In4BPAs4 (Imm2)

In4BPAs4 was derived from Ga4BPAs4 (Imm2; itself made from GaAs by substitution) by replacing Ga by In.

How was it computed?
We optimised the atoms and lattice with plane-wave r2SCAN in VASP, keeping the symmetry. We then ran TASK (VASP) on the result. For comparison we relaxed it with PBEsol (VASP) and the machine-learned potential PET-MAD-S 1.6.

Computing times, on virtual CPUs of a shared AMD EPYC server
Method | k-points | One run
r2SCAN (VASP) | 9×9×9 | 4.4 min on 16 CPUs
PBEsol (VASP) | 9×9×9 | 4.4 min on 8 CPUs
TPSS (VASP) | 9×9×9 | 11 min on 8 CPUs
TASK (VASP) | 9×9×9 | 32 min on 8 CPUs
PET-MAD-S 1.6 | n/a | under 1 s on 1 CPU
One run is the wall time to compute the 10-atom cell from scratch, at fixed geometry with those k-points, plus any analysis of its bands, orbitals and charges, which differs between methods.

A machine-learned potential finds that this structure, once disturbed, distorts and gains at least 69 meV per atom. The formation energy's elemental references include orthorhombic P. TASK is a meta-GGA for band gaps, whose exchange depends strongly on the kinetic energy density, with LDA correlation. The density of states is a broadened average over interpolated bands, and can be 20% or more from the value at the Fermi level itself.

What does the calculation predict?
Band gap (eV): r2SCAN gives 0.00, PBEsol gives 0.00, TASK gives 0.13
Formation energy (eV/atom): r2SCAN gives −0.115, PBEsol gives 0.035, PET-MAD-S 1.6 gives −0.118
Volume per atom (Å³): r2SCAN gives 24.64, PBEsol gives 24.28, PET-MAD-S 1.6 gives 24.45
Density of states at E_F (states/eV per atom): r2SCAN gives 0.04, PBEsol gives 0.10

It has no band gap in r2SCAN.

What is known of its stability?
At 0 K, PET-MAD-S 1.6 finds it unstable against strain.

Where are the atoms?
The crystal is orthorhombic (Imm2). Its primitive cell in POSCAR format:
In4BPAs4
1.0
0 -4.0464 0
-4.0674 0 0
2.0337 -2.0232 -14.9689
B P In As
1 1 4 4
Direct
0.1976 0.8024 0.6047
0.6646 0.8354 0.6709
0.0051 0.9949 0.9898
0.6134 0.3866 0.7732
0.7881 0.2119 0.4238
0.3965 0.6035 0.2069
0.2331 0.2669 0.5339
0.842 0.658 0.3159
0.4506 0.0494 0.0989
0.059 0.441 0.882